Relaxed structures: AsS2

In AsS2, one As atom in 8 (site 3 of 4) was replaced by V, W or Ir. All runs used one cell of 24 atoms, in which the atoms and the lattice relaxed.

V substituting for As (site 3 of 4) in AsS2 (P21), 1 in 8, spin-polarized, relaxed in r2SCAN+rVV10:
24
Lattice="-7.0725 -0.1104 -0.0623 2.1555 0.0163 -7.2811 -0.1744 -10.1593 -0.0212" pbc="T T T"
S -0.386 -4.994 -7.125
As -0.12 -7.228 -6.884
S -4.391 -2.158 -6.415
As -4.557 -10.037 -6.272
S -3.727 -5.133 -5.825
S -2.861 -6.973 -5.619
S -1.162 -2.119 -5.326
S -0.277 -0.305 -4.911
S 0.87 -7.225 -4.775
As -5.745 -5.156 -4.61
S -3.764 -10.083 -4.092
As -3.319 -2.135 -4.077
As -2.009 -7.182 -3.456
S -1.539 -4.996 -3.285
As 0.575 -0.169 -2.748
S -4.868 -5.366 -2.464
S -5.694 -2.336 -2.457
S -4.02 -7.216 -2.272
S -2.345 -2.006 -1.638
S -1.36 -0.198 -1.439
As -0.622 -4.922 -1.175
S -0.342 -7.159 -0.902
S -4.854 -9.87 -0.254
V -4.473 -1.957 -0.343

V substituting for As (site 3 of 4) in AsS2 (P21), 1 in 8, spin-polarized, relaxed in rVV10:
24
Lattice="-7.0797 -0.3241 -0.0387 2.1807 0.202 -7.396 -0.4815 -10.2486 0.147" pbc="T T T"
S -0.773 -4.814 -7.086
As -0.585 -7.133 -6.92
S -4.15 -2.23 -6.533
As -4.775 -10.132 -6.236
S -4.153 -5.207 -5.733
S -3.246 -7.063 -5.57
S -0.879 -2.037 -5.469
S -0.098 -0.155 -4.994
S 0.474 -7.219 -4.753
As 0.864 -4.989 -4.437
As -3.135 -2.173 -4.217
S -3.947 -10.176 -3.999
As -2.301 -7.286 -3.364
S -1.946 -5.028 -3.148
As 0.808 -0.072 -2.779
S -5.458 -2.514 -2.501
S -5.268 -5.56 -2.29
S -4.391 -7.432 -2.152
S -2.141 -2.058 -1.625
S -1.192 -0.186 -1.432
As -0.927 -4.966 -1.016
S -0.736 -7.268 -0.788
V -4.215 -2.134 -0.353
S -5.031 -10.122 -0.108

Ir substituting for As (site 3 of 4) in AsS2 (P21), 1 in 8, relaxed in r2SCAN+rVV10:
24
Lattice="-7.0296 -0.1552 -0.0582 2.1378 0.029 -7.2204 -0.2197 -10.1102 -0.0231" pbc="T T T"
S -0.463 -4.95 -7.06
As -0.199 -7.19 -6.822
S -4.258 -2.143 -6.441
As -4.635 -9.969 -6.21
S -3.77 -5.145 -5.789
S -2.915 -6.99 -5.584
S -1.154 -2.129 -5.391
S -0.201 -0.342 -4.866
S 0.794 -7.162 -4.717
As -5.77 -5.14 -4.556
S -3.775 -10.07 -4.06
As -3.283 -2.175 -4.037
As -2.037 -7.182 -3.419
S -1.602 -4.982 -3.264
As 0.579 -0.099 -2.664
S -4.891 -5.367 -2.413
S -5.572 -2.313 -2.344
S -4.056 -7.224 -2.235
S -2.303 -2.01 -1.61
S -1.391 -0.148 -1.408
As -0.666 -4.885 -1.162
S -0.393 -7.13 -0.897
S -4.928 -9.946 -0.331
Ir -4.316 -2.06 -0.326

Ir substituting for As (site 3 of 4) in AsS2 (P21), 1 in 8, relaxed in rVV10:
24
Lattice="-7.0184 -0.3411 -0.0205 2.1729 0.1314 -7.3891 -0.4857 -10.1704 0.0419" pbc="T T T"
S -0.776 -4.74 -7.19
As -0.659 -7.103 -7.021
S -4.038 -2.291 -6.54
As -4.826 -10.129 -6.301
S -4.1 -5.247 -5.828
S -3.235 -7.122 -5.636
S -0.866 -2.09 -5.473
S -0.037 -0.224 -4.979
S 0.429 -7.176 -4.854
As 0.859 -4.956 -4.546
S -3.92 -10.156 -4.082
As -3.096 -2.231 -4.119
As -2.245 -7.305 -3.427
S -1.932 -5.032 -3.245
As -6.175 -0.363 -2.687
S -5.218 -5.555 -2.379
S -5.359 -2.511 -2.36
S -4.366 -7.438 -2.224
S -2.085 -2.07 -1.613
S -1.233 -0.145 -1.405
As -0.886 -4.907 -1.129
S -0.765 -7.217 -0.856
S -5.064 -10.169 -0.268
Ir -4.087 -2.261 -0.279
